Relaxed structures: RhPtAg

The amount of Cu in RhPtAg was varied, by putting it in place of one Ag atom in cells of 24 and 12 atoms. In each cell the atoms and the lattice relaxed.

RhPtAg (P4/nmm), relaxed in r2SCAN+SOC:
{"group": "P4/nmm", "origin": 2, "cell": {"a": 2.756, "c": 12.089}, "sites": [["Ag", "2c", 0.25, 0.25, 0.5903], ["Pt", "2c", 0.25, 0.25, 0.2331], ["Rh", "2c", 0.25, 0.25, 0.9257]]}

Cu substituting for Ag in RhPtAg (P4/nmm), 12.5% Cu, relaxed in r2SCAN:
{"group": "I4mm", "cell": {"a": 5.501, "c": 23.988}, "sites": [["Ag", "2a", 0, 0, 0.7056], ["Ag", "4b", 0, 0.5, 0.2058], ["Ag", "8c", 0.2479, 0.2479, 0.2936], ["Cu", "2a", 0, 0, 0.1983], ["Pt", "2a", 0, 0, 0.3832], ["Pt", "2a", 0, 0, 0.8827], ["Pt", "4b", 0, 0.5, 0.3828], ["Pt", "8c", 0.2486, 0.2486, 0.1185], ["Rh", "2a", 0, 0, 0.0377], ["Rh", "2a", 0, 0, 0.5383], ["Rh", "4b", 0, 0.5, 0.0381], ["Rh", "8c", 0.2499, 0.2499, 0.4631]]}

Cu substituting for Ag in RhPtAg (P4/nmm), 12.5% Cu, relaxed in PBEsol:
{"group": "I4mm", "cell": {"a": 5.466, "c": 23.75}, "sites": [["Ag", "2a", 0, 0, 0.7059], ["Ag", "4b", 0, 0.5, 0.2059], ["Ag", "8c", 0.2479, 0.2479, 0.2932], ["Cu", "2a", 0, 0, 0.2001], ["Pt", "2a", 0, 0, 0.3825], ["Pt", "2a", 0, 0, 0.8821], ["Pt", "4b", 0, 0.5, 0.3822], ["Pt", "8c", 0.2485, 0.2485, 0.119], ["Rh", "2a", 0, 0, 0.038], ["Rh", "2a", 0, 0, 0.5386], ["Rh", "4b", 0, 0.5, 0.0384], ["Rh", "8c", 0.2499, 0.2499, 0.4627]]}

Cu substituting for Ag in RhPtAg (P4/nmm), 12.5% Cu, relaxed in r2SCAN+SOC:
{"group": "I4mm", "cell": {"a": 5.499, "c": 23.997}, "sites": [["Ag", "2a", 0, 0, 0.7056], ["Ag", "4b", 0, 0.5, 0.2057], ["Ag", "8c", 0.2479, 0.2479, 0.2936], ["Cu", "2a", 0, 0, 0.1982], ["Pt", "2a", 0, 0, 0.3832], ["Pt", "2a", 0, 0, 0.8828], ["Pt", "4b", 0, 0.5, 0.3828], ["Pt", "8c", 0.2486, 0.2486, 0.1185], ["Rh", "2a", 0, 0, 0.0378], ["Rh", "2a", 0, 0, 0.5385], ["Rh", "4b", 0, 0.5, 0.0382], ["Rh", "8c", 0.2499, 0.2499, 0.463]]}

Cu substituting for Ag in RhPtAg (P4/nmm), 12.5% Cu, relaxed in HSE06:
{"group": "I4mm", "cell": {"a": 5.491, "c": 24.008}, "sites": [["Ag", "2a", 0, 0, 0.7048], ["Ag", "4b", 0, 0.5, 0.205], ["Ag", "8c", 0.2483, 0.2483, 0.2945], ["Cu", "2a", 0, 0, 0.198], ["Pt", "2a", 0, 0, 0.384], ["Pt", "2a", 0, 0, 0.8838], ["Pt", "4b", 0, 0.5, 0.3838], ["Pt", "8c", 0.2488, 0.2488, 0.1174], ["Rh", "2a", 0, 0, 0.0372], ["Rh", "2a", 0, 0, 0.5375], ["Rh", "4b", 0, 0.5, 0.0374], ["Rh", "8c", 0.2499, 0.2499, 0.4637]]}

Cu substituting for Ag in RhPtAg (P4/nmm), 25% Cu, relaxed in r2SCAN:
12
Lattice="-2.7431 2.7431 0 -2.7431 -2.7431 0 2.7431 0 11.8918" pbc="T T T"
Rh -4.115 0 0.924
Rh -1.372 0 0.925
Pt -2.743 -1.372 2.872
Pt -2.743 1.372 2.872
Cu -4.115 0 4.763
Ag -1.372 0 4.909
Ag 0 -1.372 6.936
Ag 0 1.372 6.936
Pt -1.372 0 9.082
Pt 1.372 0 9.089
Rh 0 -1.372 11.022
Rh 0 1.372 11.022

Cu substituting for Ag in RhPtAg (P4/nmm), 25% Cu, relaxed in PBEsol:
12
Lattice="-2.7272 2.7272 0 -2.7272 -2.7272 0 2.7272 0 11.7679" pbc="T T T"
Rh -4.091 0 0.92
Rh -1.364 0 0.921
Pt -2.727 -1.364 2.849
Pt -2.727 1.364 2.849
Cu -4.091 0 4.744
Ag -1.364 0 4.859
Ag 0 -1.364 6.859
Ag 0 1.364 6.859
Pt -1.364 0 8.973
Pt 1.364 0 8.981
Rh 0 -1.364 10.896
Rh 0 1.364 10.896

Cu substituting for Ag in RhPtAg (P4/nmm), 25% Cu, relaxed in r2SCAN+SOC:
12
Lattice="-2.742 2.742 0 -2.742 -2.742 0 2.742 0 11.8951" pbc="T T T"
Rh -4.113 0 0.927
Rh -1.371 0 0.928
Pt -2.742 -1.371 2.872
Pt -2.742 1.371 2.872
Cu -4.113 0 4.762
Ag -1.371 0 4.911
Ag 0 -1.371 6.939
Ag 0 1.371 6.939
Pt -1.371 0 9.085
Pt 1.371 0 9.093
Rh 0 -1.371 11.022
Rh 0 1.371 11.022

Cu substituting for Ag in RhPtAg (P4/nmm), 25% Cu, relaxed in HSE06:
12
Lattice="-2.7322 2.7322 0 -2.7322 -2.7322 0 2.7322 0 11.9621" pbc="T T T"
Rh -4.098 0 0.916
Rh -1.366 0 0.917
Pt -2.732 -1.366 2.858
Pt -2.732 1.366 2.858
Cu -4.098 0 4.781
Ag -1.366 0 4.921
Ag 0 -1.366 7.003
Ag 0 1.366 7.003
Pt -1.366 0 9.157
Pt 1.366 0 9.167
Rh 0 -1.366 11.096
Rh 0 1.366 11.096
